Crystal record: Sr2SbVO6 (Pm)

This crystal was modelled from Ba2SbVO6 (Pm; itself made from BaTeO3 by substitution) by replacing Ba by Sr.

We optimised the atoms and lattice with plane-wave PBE in VASP, keeping the symmetry. For comparison we relaxed it with the machine-learned potential PET-OMat-S.

Computing times, on virtual CPUs of a shared server
Method | k-points | One run
PBE (VASP) | 8×5×4 | 4.7 min on 4 CPUs
PET-OMat-S | n/a | under 1 s on 1 CPU
One run is the wall time to compute the 10-atom cell from scratch, at fixed geometry with those k-points, plus any analysis of its bands, orbitals and charges, which differs between methods.

A machine-learned potential finds that this structure, once disturbed, distorts and gains at least 5 meV per atom. The relaxed crystal lies within 0.1 Å of the higher symmetry Amm2. In a test of crystals so near a higher symmetry, about one in twenty had stopped over 1 meV per atom short of its minimum. The density of states is a broadened average over interpolated bands, and can be 20% or more from the value at the Fermi level itself. PBE often misses the gap of magnetic compounds like this one. The spins were started parallel, and another order may lie lower.

The crystal is monoclinic, Pm (No. 6), with a = 3.749 Å, b = 6.233 Å, c = 7.147 Å, β = 105.2°. Its sites are O 2c (0.167, 0.231, 0.333), 2c (0.847, 0.278, 0.694), 1a (0.515, 0, 0.030), 1b (0.468, 1/2, 0.934); V 1b (0.919, 1/2, 0.844); Sb 1a (0.070, 0, 0.140); Sr 1b (0.674, 1/2, 0.347), 1a (0.326, 0, 0.653).

Property | Method and value
Formation energy (eV/atom) | PBE gives −2.312
Spin moment per atom (μB) | PBE gives 0.07
Volume per atom (Å³) | PBE gives 16.12, PET-OMat-S gives 16.18
Bulk modulus (GPa) | PET-OMat-S gives 70
Density of states within 0.4 eV of E_F (states/eV per atom) | PBE gives 0.24

It has no band gap in PBE, and the states at the Fermi level are mainly V d. With 10×6×6 k-points in place of 8×5×4, PBE gives a density of states within 0.4 eV of E_F of 0.26 states/eV per atom.

At 0 K, PET-OMat-S finds it unstable, with imaginary vibration in a supercell of 40 atoms (down to 257i cm⁻¹).